Relaxed structures: Mn2Co2N

One point defect at a time was put into Mn2Co2N: Mn vacancy; Co vacancy; Mn-on-Co antisite. The perfect cell has 25 atoms. Its lattice was held, and the atoms relaxed.

A neutral Mn vacancy in Mn2Co2N (Cmmm), 25-atom cell, spin-polarized, relaxed in PBEsol:
24
Lattice="0 -5.6388 -2.7524 -6.3852 0 0 3.1926 2.8194 -5.5048" pbc="T T T"
Mn -3.193 -1.475 -7.395
Mn 0 -1.34 -7.41
N -3.193 -2.848 -6.109
Co -1.366 -2.803 -6.023
Co 1.366 -2.803 -6.023
Co -1.853 -0.011 -6.032
N 0 -0.011 -6.031
Co 1.853 -0.011 -6.032
Mn 0 -4.316 -4.691
Mn -3.193 -4.071 -4.695
Mn 0 -1.356 -4.669
Mn 0 1.347 -4.676
Mn -3.193 1.494 -4.694
Co -5.018 -2.817 -3.329
Co -1.367 -2.817 -3.329
Co -4.522 0.007 -3.317
Co -1.863 0.007 -3.317
N 0 -0.015 -3.31
N -3.193 -2.864 -3.247
Mn -3.193 -1.494 -1.964
Mn 0 -1.359 -1.923
Co -4.527 0.018 -0.568
Co -1.858 0.018 -0.568
N 0 -0.005 -0.561

A neutral Co vacancy in Mn2Co2N (Cmmm), 25-atom cell, spin-polarized, relaxed in PBEsol:
{"group": "C2", "cell": {"a": 12.37, "b": 6.385, "c": 6.275, "beta": 91.1}, "sites": [["Co", "2a", 0, 0.5231, 0], ["Co", "4c", 0.098, 0.4513, 0.5995], ["Co", "4c", 0.1016, 0.0335, 0.591], ["Co", "4c", 0.1997, 0.5293, 0.2006], ["Co", "4c", 0.2067, 0.9496, 0.2038], ["Mn", "4c", 0.0491, 0.7467, 0.3076], ["Mn", "4c", 0.0523, 0.2337, 0.2823], ["Mn", "4c", 0.1439, 0.2288, 0.9119], ["Mn", "4c", 0.1502, 0.7485, 0.896], ["Mn", "4c", 0.2459, 0.7409, 0.5147], ["N", "2a", 0, 0.2358, 0], ["N", "4c", 0.0975, 0.7452, 0.6072], ["N", "4c", 0.2003, 0.2381, 0.196]]}

A neutral Mn-on-Co antisite in Mn2Co2N (Cmmm), 25-atom cell, spin-polarized, relaxed in PBEsol (doubtful):
25
Lattice="0 -5.6388 -2.7524 -6.3852 0 0 3.1926 2.8194 -5.5048" pbc="T T T"
Mn -3.187 -1.489 -7.429
Mn 0.005 -1.33 -7.434
N -3.177 -2.811 -6.061
Co -1.327 -2.828 -6.057
Co 1.344 -2.818 -6.07
N 0.003 -0.011 -6.051
Co 1.86 0 -6.054
Co -1.856 -0.01 -6.02
Mn 0.028 -4.296 -4.676
Mn -3.225 -4.132 -4.693
Mn -3.225 -1.506 -4.665
Mn 0.028 -1.343 -4.682
Mn 0.023 1.338 -4.696
Mn -3.223 1.501 -4.675
Co -5.041 -2.821 -3.288
N -3.177 -2.828 -3.297
Co -1.327 -2.811 -3.301
Co -4.539 0 -3.303
Mn -1.876 0 -3.303
N -0.036 0 -3.303
Mn -3.223 -1.501 -1.931
Mn 0.023 -1.338 -1.91
Co -4.525 0 -0.552
Co -1.856 0.01 -0.586
N 0.003 0.011 -0.555
